Computed properties of SiGeS4 (P21)

SiGeS4 was built from SiO2 (C2221) by replacing 50% of the Si by Ge in an ordered pattern, then replacing O by S.

Method
PBE: plane-wave DFT (VASP), gave the structure
HSE06@PBE: hybrid DFT (GPAW), at the PBE geometry
MACE-MPA-0: machine-learned potential, relaxed for itself

Computing times, on virtual CPUs of a shared server
Method | k-points | One run
PBE (VASP) | 4×4×2 | not given
TASK (GPAW) | 4×4×2 | 5.3 min on 4 CPUs
HSE06@PBE (GPAW) | 3×3×1 | 71 s on 4 CPUs
MACE-MPA-0 | n/a | under 1 s on 1 CPU
One run is the wall time to compute the 12-atom cell from scratch, at fixed geometry with those k-points, plus any analysis of its bands, orbitals and charges, which differs between methods.

The HSE06@PBE k-mesh misses a band edge, which was reached by a step of 0.28 eV along the PBE bands. The formation energy's elemental references include the S8 molecule.

Properties
Property | Method and value
Band gap (eV) | PBE gives 1.86, HSE06@PBE gives 2.88
Formation energy (eV/atom) | PBE gives −0.379, MACE-MPA-0 gives −0.395
Volume per atom (Å³) | PBE gives 25.31, MACE-MPA-0 gives 25.07
Bulk modulus (GPa) | MACE-MPA-0 gives 25
Harmonic-mean electron mass (m_e) | PBE gives 1.269
Harmonic-mean hole mass (m_e) | PBE gives 1.61

In PBE the gap is indirect; the valence edge is mainly S p; the conduction edge is mainly S p and Ge s.

Stability
At 0 K, MACE-MPA-0 finds no imaginary vibration in a supercell of 48 atoms.

Structure
data_SiGeS4
_symmetry_space_group_name_H-M 'P21'
_symmetry_Int_Tables_number 4
_cell_length_a 5.796
_cell_length_b 10.07
_cell_length_c 5.947
_cell_angle_alpha 90
_cell_angle_beta 118.97
_cell_angle_gamma 90
loop_
_atom_site_label
_atom_site_fract_x
_atom_site_fract_y
_atom_site_fract_z
S1 0.1194 0.4145 0.5907
S2 0.503 0.097 0.7227
S3 0.4897 0.2744 0.2418
S4 0.1973 0.9674 0.0569
Ge1 0.5679 0.0589 0.3802
Si1 0.7361 0.4379 0.2638